Relaxed structures: Sc2NiSb

In Sc2NiSb, every Sc atom was replaced by Zr or La. Each began in the structure of Sc2NiSb, and the atoms and the lattice relaxed within its symmetry.

Sc2NiSb (Amm2), relaxed in LDA (VASP):
{"group": "Amm2", "cell": {"a": 3.904, "b": 3.783, "c": 10.268}, "sites": [["Ni", "2a", 0, 0, 0.7376], ["Sb", "2b", 0.5, 0, 0.5723], ["Sc", "2a", 0, 0, 0.9868], ["Sc", "2b", 0.5, 0, 0.2871]]}

Sc2NiSb (Amm2), relaxed in OFR2 (VASP):
{"group": "Amm2", "cell": {"a": 3.939, "b": 3.863, "c": 10.381}, "sites": [["Ni", "2a", 0, 0, 0.738], ["Sb", "2b", 0.5, 0, 0.5722], ["Sc", "2a", 0, 0, 0.9871], ["Sc", "2b", 0.5, 0, 0.2864]]}

Zr2NiSb (Amm2), unstable to distortion according to a learned potential, relaxed in PBEsol (our DFT code):
{"group": "Amm2", "cell": {"a": 3.87, "b": 3.795, "c": 10.478}, "sites": [["Ni", "2a", 0, 0, 0.7314], ["Sb", "2b", 0.5, 0, 0.5747], ["Zr", "2a", 0, 0, 0.9842], ["Zr", "2b", 0.5, 0, 0.2936]]}

Zr2NiSb (Amm2), unstable to distortion according to a learned potential, relaxed in LDA (VASP):
{"group": "Amm2", "cell": {"a": 3.839, "b": 3.772, "c": 10.427}, "sites": [["Ni", "2a", 0, 0, 0.7316], ["Sb", "2b", 0.5, 0, 0.5748], ["Zr", "2a", 0, 0, 0.9834], ["Zr", "2b", 0.5, 0, 0.2939]]}

Zr2NiSb (Amm2), unstable to distortion according to a learned potential, relaxed in r2SCAN+rVV10 (our DFT code):
{"group": "Amm2", "cell": {"a": 3.876, "b": 3.847, "c": 10.518}, "sites": [["Ni", "2a", 0, 0, 0.7325], ["Sb", "2b", 0.5, 0, 0.5749], ["Zr", "2a", 0, 0, 0.9839], ["Zr", "2b", 0.5, 0, 0.2926]]}

Zr2NiSb (Amm2), unstable to distortion according to a learned potential, relaxed in OFR2 (VASP):
{"group": "Amm2", "cell": {"a": 3.868, "b": 3.826, "c": 10.506}, "sites": [["Ni", "2a", 0, 0, 0.7328], ["Sb", "2b", 0.5, 0, 0.5747], ["Zr", "2a", 0, 0, 0.9832], ["Zr", "2b", 0.5, 0, 0.2931]]}

Zr2NiSb (Amm2), unstable to distortion according to a learned potential, relaxed in HSE06 (our DFT code):
{"group": "Amm2", "cell": {"a": 3.891, "b": 3.803, "c": 10.568}, "sites": [["Ni", "2a", 0, 0, 0.7295], ["Sb", "2b", 0.5, 0, 0.5757], ["Zr", "2a", 0, 0, 0.9841], ["Zr", "2b", 0.5, 0, 0.2945]]}

La2NiSb (Amm2), relaxed in PBEsol (our DFT code):
{"group": "Amm2", "cell": {"a": 4.276, "b": 4.334, "c": 11.371}, "sites": [["La", "2a", 0, 0, 0.0071], ["La", "2b", 0.5, 0, 0.7132], ["Ni", "2a", 0, 0, 0.2757], ["Sb", "2b", 0.5, 0, 0.4203]]}

La2NiSb (Amm2), relaxed in LDA (VASP):
{"group": "Amm2", "cell": {"a": 4.22, "b": 4.304, "c": 11.252}, "sites": [["La", "2a", 0, 0, 0.0104], ["La", "2b", 0.5, 0, 0.7116], ["Ni", "2a", 0, 0, 0.2751], ["Sb", "2b", 0.5, 0, 0.419]]}

La2NiSb (Amm2), relaxed in r2SCAN+rVV10 (our DFT code):
{"group": "Amm2", "cell": {"a": 4.328, "b": 4.385, "c": 11.526}, "sites": [["La", "2a", 0, 0, 0.0074], ["La", "2b", 0.5, 0, 0.7162], ["Ni", "2a", 0, 0, 0.27], ["Sb", "2b", 0.5, 0, 0.4226]]}

La2NiSb (Amm2), relaxed in OFR2 (VASP):
{"group": "Amm2", "cell": {"a": 4.303, "b": 4.353, "c": 11.463}, "sites": [["La", "2a", 0, 0, 0.0071], ["La", "2b", 0.5, 0, 0.7166], ["Ni", "2a", 0, 0, 0.2693], ["Sb", "2b", 0.5, 0, 0.4232]]}

La2NiSb (Amm2), relaxed in HSE06 (our DFT code):
{"group": "Amm2", "cell": {"a": 4.381, "b": 4.361, "c": 11.598}, "sites": [["La", "2a", 0, 0, 0.9968], ["La", "2b", 0.5, 0, 0.284], ["Ni", "2a", 0, 0, 0.7252], ["Sb", "2b", 0.5, 0, 0.5777]]}

La2NiSb (Amm2), held on the lattice of Sc2NiSb, relaxed in r2SCAN (our DFT code):
{"group": "Amm2", "cell": {"a": 3.962, "b": 3.888, "c": 10.432}, "sites": [["La", "2a", 0, 0, 0.967], ["La", "2b", 0.5, 0, 0.3071], ["Ni", "2a", 0, 0, 0.7201], ["Sb", "2b", 0.5, 0, 0.5896]]}

La2NiSb (Amm2), held on the lattice of Sc2NiSb, relaxed in PBEsol (our DFT code):
{"group": "Amm2", "cell": {"a": 3.945, "b": 3.819, "c": 10.348}, "sites": [["La", "2a", 0, 0, 0.9666], ["La", "2b", 0.5, 0, 0.3082], ["Ni", "2a", 0, 0, 0.7197], ["Sb", "2b", 0.5, 0, 0.5893]]}

La2NiSb (Amm2), held on the lattice of Sc2NiSb, relaxed in LDA (VASP):
{"group": "Amm2", "cell": {"a": 3.904, "b": 3.783, "c": 10.268}, "sites": [["La", "2a", 0, 0, 0.9645], ["La", "2b", 0.5, 0, 0.3094], ["Ni", "2a", 0, 0, 0.7199], ["Sb", "2b", 0.5, 0, 0.59]]}

La2NiSb (Amm2), held on the lattice of Sc2NiSb, relaxed in r2SCAN+rVV10 (our DFT code):
{"group": "Amm2", "cell": {"a": 3.952, "b": 3.87, "c": 10.4}, "sites": [["La", "2a", 0, 0, 0.9664], ["La", "2b", 0.5, 0, 0.3076], ["Ni", "2a", 0, 0, 0.72], ["Sb", "2b", 0.5, 0, 0.5898]]}

La2NiSb (Amm2), held on the lattice of Sc2NiSb, relaxed in OFR2 (VASP):
{"group": "Amm2", "cell": {"a": 3.939, "b": 3.862, "c": 10.381}, "sites": [["La", "2a", 0, 0, 0.9673], ["La", "2b", 0.5, 0, 0.3069], ["Ni", "2a", 0, 0, 0.7206], ["Sb", "2b", 0.5, 0, 0.5889]]}

La2NiSb (Amm2), held on the lattice of Sc2NiSb, relaxed in HSE06 (our DFT code):
{"group": "Amm2", "cell": {"a": 3.965, "b": 3.879, "c": 10.423}, "sites": [["La", "2a", 0, 0, 0.969], ["La", "2b", 0.5, 0, 0.3065], ["Ni", "2a", 0, 0, 0.7193], ["Sb", "2b", 0.5, 0, 0.589]]}
